Relaxed structures: Ca2Ag

In Ca2Ag, a fraction x of the Ca atoms was replaced by Y. Every composition used one cell of 9 atoms with 6 of these sites, and the atoms and the lattice relaxed.

Ca5YAg3 (Amm2), relaxed in PBEsol (VASP):
{"group": "Amm2", "cell": {"a": 4.56, "b": 13.84, "c": 8.162}, "sites": [["Ag", "2a", 0, 0, 0.0138], ["Ag", "4e", 0.5, 0.1578, 0.4938], ["Ca", "2b", 0.5, 0, 0.7473], ["Ca", "4d", 0, 0.2037, 0.7935], ["Ca", "4e", 0.5, 0.1309, 0.1283], ["Y", "2a", 0, 0, 0.4077]]}

Ca2Y4Ag3 (Amm2), relaxed in PBEsol (VASP):
{"group": "Amm2", "cell": {"a": 4.904, "b": 13.117, "c": 7.506}, "sites": [["Ag", "2a", 0, 0, 0.9915], ["Ag", "4e", 0.5, 0.1659, 0.5045], ["Ca", "4e", 0.5, 0.1293, 0.1304], ["Y", "2a", 0, 0, 0.416], ["Y", "2b", 0.5, 0, 0.7373], ["Y", "4d", 0, 0.2025, 0.7926]]}

CaY5Ag3 (Amm2), relaxed in PBEsol (VASP):
{"group": "Amm2", "cell": {"a": 4.887, "b": 12.994, "c": 7.53}, "sites": [["Ag", "2a", 0, 0, 0.9973], ["Ag", "4e", 0.5, 0.1695, 0.5012], ["Ca", "2b", 0.5, 0, 0.2613], ["Y", "2a", 0, 0, 0.5962], ["Y", "4d", 0, 0.2057, 0.2044], ["Y", "4e", 0.5, 0.1293, 0.8669]]}

Y2Ag (P-62m), relaxed in PBEsol (VASP):
{"group": "P-62m", "cell": {"a": 7.49, "c": 4.871}, "sites": [["Ag", "1a", 0, 0, 0], ["Ag", "2d", "1/3", "2/3", 0.5], ["Y", "3f", 0, 0.4079, 0], ["Y", "3g", 0, 0.7393, 0.5]]}
